Relaxed structures: U2Fe3Si

In U2Fe3Si, every Fe atom was replaced by Mn or Co. Each began in the structure of U2Fe3Si, and the atoms and the lattice relaxed within its symmetry.

U2Fe3Si (P63/mmc), unstable to distortion according to a learned potential, relaxed in LDA:
{"group": "P6_3/mmc", "cell": {"a": 5.039, "c": 7.256}, "sites": [["Fe", "6h", 0.1678, 0.3356, 0.75], ["Si", "2a", 0, 0, 0], ["U", "4f", "1/3", "2/3", 0.0645]]}

U2Mn3Si (P63/mmc), spin-polarized, unstable to distortion according to a learned potential, relaxed in PBEsol (doubtful):
{"group": "P6_3/mmc", "cell": {"a": 5.053, "c": 7.688}, "sites": [["Mn", "6h", 0.1694, 0.3388, 0.75], ["Si", "2a", 0, 0, 0], ["U", "4f", "1/3", "2/3", 0.077]]}

U2Mn3Si (P63/mmc), spin-polarized, unstable to distortion according to a learned potential, relaxed in LDA (doubtful):
{"group": "P6_3/mmc", "cell": {"a": 4.949, "c": 7.73}, "sites": [["Mn", "6h", 0.1695, 0.3391, 0.75], ["Si", "2a", 0, 0, 0], ["U", "4f", "1/3", "2/3", 0.0813]]}
